Relaxed structures: Sr4SiGe3

In Sr4SiGe3, every Sr atom was replaced by Ca, Sc, Ba or La. Each began in the structure of Sr4SiGe3, and the atoms and the lattice relaxed within its symmetry.

Sr4SiGe3 (Cm), relaxed in r2SCAN:
{"group": "Cm", "cell": {"a": 9.662, "b": 8.308, "c": 6.172, "beta": 113.03}, "sites": [["Ge", "2a", 0.1603, 0, 0.1427], ["Ge", "4b", 0.0907, 0.2542, 0.8625], ["Si", "2a", 0.1583, 0.5, 0.1321], ["Sr", "2a", 0.3053, 0, 0.7281], ["Sr", "2a", 0.3078, 0.5, 0.7243], ["Sr", "4b", 0.4435, 0.2495, 0.2739]]}

Sr4SiGe3 (Cm), relaxed in PBEsol:
{"group": "Cm", "cell": {"a": 9.528, "b": 8.201, "c": 6.132, "beta": 112.86}, "sites": [["Ge", "2a", 0.1605, 0, 0.1431], ["Ge", "4b", 0.0905, 0.254, 0.8619], ["Si", "2a", 0.1586, 0.5, 0.1329], ["Sr", "2a", 0.3049, 0, 0.7257], ["Sr", "2a", 0.3069, 0.5, 0.7215], ["Sr", "4b", 0.4441, 0.2495, 0.2764]]}

Sr4SiGe3 (Cm), relaxed in HSE06:
{"group": "Cm", "cell": {"a": 9.683, "b": 8.288, "c": 6.184, "beta": 113.06}, "sites": [["Ge", "2a", 0.1603, 0, 0.142], ["Ge", "4b", 0.0907, 0.2539, 0.8629], ["Si", "2a", 0.1584, 0.5, 0.1324], ["Sr", "2a", 0.3057, 0, 0.7283], ["Sr", "2a", 0.3072, 0.5, 0.7239], ["Sr", "4b", 0.4435, 0.2496, 0.2738]]}

Ca4SiGe3 (Cm), relaxed in PBEsol:
{"group": "Cm", "cell": {"a": 8.983, "b": 7.884, "c": 5.816, "beta": 112.73}, "sites": [["Ca", "2a", 0.3051, 0, 0.7268], ["Ca", "2a", 0.3068, 0.5, 0.7215], ["Ca", "4b", 0.444, 0.2497, 0.2758], ["Ge", "2a", 0.1635, 0, 0.1546], ["Ge", "4b", 0.0876, 0.2534, 0.8511], ["Si", "2a", 0.1613, 0.5, 0.1434]]}

Ca4SiGe3 (Cm), relaxed in HSE06:
{"group": "Cm", "cell": {"a": 9.154, "b": 7.954, "c": 5.865, "beta": 112.97}, "sites": [["Ca", "2a", 0.3057, 0, 0.7283], ["Ca", "2a", 0.307, 0.5, 0.7228], ["Ca", "4b", 0.4435, 0.2497, 0.274], ["Ge", "2a", 0.1631, 0, 0.1531], ["Ge", "4b", 0.0881, 0.2535, 0.8525], ["Si", "2a", 0.1609, 0.5, 0.1427]]}

Sc4SiGe3 (Cm), relaxed in HSE06:
{"group": "Cm", "cell": {"a": 8.03, "b": 7.443, "c": 5.405, "beta": 111.81}, "sites": [["Ge", "2a", 0.1697, 0, 0.1796], ["Ge", "4b", 0.0815, 0.2536, 0.8259], ["Sc", "2a", 0.3055, 0, 0.728], ["Sc", "2a", 0.3063, 0.5, 0.7197], ["Sc", "4b", 0.4437, 0.2503, 0.2748], ["Si", "2a", 0.168, 0.5, 0.1712]]}

Ba4SiGe3 (Cm), relaxed in PBEsol:
{"group": "Cm", "cell": {"a": 9.958, "b": 8.384, "c": 6.473, "beta": 112.62}, "sites": [["Ba", "2a", 0.3045, 0, 0.7236], ["Ba", "2a", 0.3064, 0.5, 0.7199], ["Ba", "4b", 0.4446, 0.2495, 0.2785], ["Ge", "2a", 0.1571, 0, 0.1298], ["Ge", "4b", 0.0936, 0.2541, 0.8744], ["Si", "2a", 0.1556, 0.5, 0.121]]}

Ba4SiGe3 (Cm), relaxed in HSE06:
{"group": "Cm", "cell": {"a": 10.14, "b": 8.543, "c": 6.547, "beta": 112.78}, "sites": [["Ba", "2a", 0.306, 0, 0.7288], ["Ba", "2a", 0.3075, 0.5, 0.7252], ["Ba", "4b", 0.4433, 0.2495, 0.2731], ["Ge", "2a", 0.1567, 0, 0.1288], ["Ge", "4b", 0.094, 0.2543, 0.8754], ["Si", "2a", 0.1552, 0.5, 0.1201]]}

La4SiGe3 (Cm), relaxed in PBEsol:
{"group": "Cm", "cell": {"a": 9.099, "b": 8.06, "c": 6.044, "beta": 112.13}, "sites": [["Ge", "2a", 0.1631, 0, 0.1541], ["Ge", "4b", 0.0877, 0.2549, 0.8511], ["La", "2a", 0.3037, 0, 0.7232], ["La", "2a", 0.3062, 0.5, 0.7175], ["La", "4b", 0.4449, 0.25, 0.2789], ["Si", "2a", 0.1619, 0.5, 0.1452]]}

La4SiGe3 (Cm), relaxed in HSE06:
{"group": "Cm", "cell": {"a": 9.23, "b": 8.166, "c": 6.102, "beta": 112.22}, "sites": [["Ge", "2a", 0.1636, 0, 0.1568], ["Ge", "4b", 0.0876, 0.2551, 0.8497], ["La", "2a", 0.3043, 0, 0.7254], ["La", "2a", 0.3066, 0.5, 0.7196], ["La", "4b", 0.4443, 0.2502, 0.2766], ["Si", "2a", 0.1618, 0.5, 0.1455]]}

Ca4SiGe3 (Cm), held on the lattice of Sr4SiGe3, relaxed in r2SCAN:
{"group": "Cm", "cell": {"a": 9.663, "b": 8.308, "c": 6.172, "beta": 113.04}, "sites": [["Ca", "2a", 0.3077, 0, 0.7351], ["Ca", "2a", 0.3086, 0.5, 0.7306], ["Ca", "4b", 0.4417, 0.2495, 0.2667], ["Ge", "2a", 0.1625, 0, 0.1498], ["Ge", "4b", 0.0891, 0.2542, 0.8568], ["Si", "2a", 0.1595, 0.5, 0.1374]]}

Ca4SiGe3 (Cm), held on the lattice of Sr4SiGe3, relaxed in PBEsol:
{"group": "Cm", "cell": {"a": 9.528, "b": 8.201, "c": 6.132, "beta": 112.86}, "sites": [["Ca", "2a", 0.3071, 0, 0.7326], ["Ca", "2a", 0.3078, 0.5, 0.7273], ["Ca", "4b", 0.4424, 0.2496, 0.2695], ["Ge", "2a", 0.1626, 0, 0.1505], ["Ge", "4b", 0.0889, 0.2541, 0.856], ["Si", "2a", 0.1598, 0.5, 0.1384]]}

Ca4SiGe3 (Cm), held on the lattice of Sr4SiGe3, relaxed in HSE06:
{"group": "Cm", "cell": {"a": 9.683, "b": 8.288, "c": 6.184, "beta": 113.06}, "sites": [["Ca", "2a", 0.3076, 0, 0.7337], ["Ca", "2a", 0.3077, 0.5, 0.728], ["Ca", "4b", 0.4422, 0.2496, 0.2684], ["Ge", "2a", 0.1623, 0, 0.1492], ["Ge", "4b", 0.0892, 0.2542, 0.8571], ["Si", "2a", 0.1596, 0.5, 0.1381]]}
